Tetragonal Hf2Co2Sn from first principles

The starting structure is that of Hf2Pd2In (P4/mbm), with Pd replaced by Co, and In replaced by Sn.

Method
VASP relaxed the atoms and the lattice in PBE, with PBE PAW potentials (Co, Sn_d, Hf_pv), a 520 eV cutoff, Gaussian smearing of 0.1 eV and 4×4×8 k-points along the computed cell's own vectors. The spins are collinear and spin–orbit coupling is left out, so no moment has an orbital part. An atom's moment is the part within a sphere round it, so the atoms' moments needn't add up to the cell's.

Computing times, on virtual CPUs of a shared server
Method | k-points | Work | Runs | Total CPU time
PBE (VASP) | 4×4×8 | 1 cell of 10 atoms, relaxed | 7 | 5.8 h
A total includes any relaxation, mostly from another method's geometry, and further runs for band edges, spin states, other properties or references, whose cells and meshes can differ.

The PBE formation energy is against the pure elements, each relaxed by the same method, and has no fitted corrections. In a test on known compounds, such values lay typically 0.05 eV per atom from measured enthalpies, and over 0.18 in one case of ten. It doesn't show whether the crystal is stable against other compounds.

Structure
The crystal is tetragonal, P4/mbm (No. 127), with a = 7.147 Å, c = 3.270 Å. These and the sites are of the conventional cell, and the computed one has 10 atoms.

Element | Site | Position | Spin moment in PBE (μB)
Co | 4h | 0.3710, 0.1290, 1/2 | 0.00
Sn | 2b | 0, 0, 1/2 | 0.00
Hf | 4g | 0.1638, 0.3362, 0 | 0.00

Results
Net spin moment of the 10-atom cell: PBE gives 0.00 μB
Formation energy: PBE gives −0.427 eV/atom
Volume: PBE gives 16.71 Å³ per atom

In PBE the state given has no atom with a moment of 0.1 μB or more, and no gap or one of under 0.1 eV. Its spins started with sizes of 2.5 μB on Co. The crystal was first relaxed from a start with parallel spins, and two other patterns of signs were then tried at that geometry. Both ended with much the same moments as the first. An order that wasn't tried may lie lower. The relaxation kept the symmetry of the atoms and their starting spins. Any distortions of under 0.02 Å were then averaged out.